Computed properties of Al2HfCN2 (I4/mmm)

This crystal was derived from Ti2HfCN2 (I4/mmm; itself made from TiN by substitution) by replacing Ti by Al.

PBEsol: plane-wave DFT (VASP), gave the structure
SevenNet-l3i5: machine-learned potential, relaxed for itself

Computing times, on virtual CPUs of a shared server
Method | k-points | One run
PBEsol (VASP) | 12×12×12 | 60 s on 1 CPU
SevenNet-l3i5 | n/a | 1.1 s on 1 CPU
One run is the wall time to compute the 6-atom cell from scratch, at fixed geometry with those k-points, plus any analysis of its bands, orbitals and charges, which differs between methods.

A machine-learned potential finds that this structure, once disturbed, distorts and gains at least 133 meV per atom. The density of states is a broadened average over interpolated bands, and can be 20% or more from the value at the Fermi level itself. The formation energy's elemental references include diamond-cubic C.

{"space_group": "I4/mmm (No. 139)", "abc_angstrom": [3.117, 3.117, 12.41], "angles": [90, 90, 90], "sites": [["C", "2a", 0, 0, 0], ["N", "4e", 0, 0, 0.3247], ["Al", "4e", 0, 0, 0.1703], ["Hf", "2b", 0, 0, 0.5]]}

Method | Formation energy (eV/atom) | Volume per atom (Å³) | Density of states at E_F (states/eV per atom)
PBEsol | −1.060 | 10.05 | 0.03
SevenNet-l3i5 | −0.928 | 10.20 | n/a

It has no band gap in PBEsol, and the states at the Fermi level are mainly C p and Hf d.

At 0 K, SevenNet-l3i5 finds it unstable, with imaginary vibration at the zone centre (down to 190i cm⁻¹).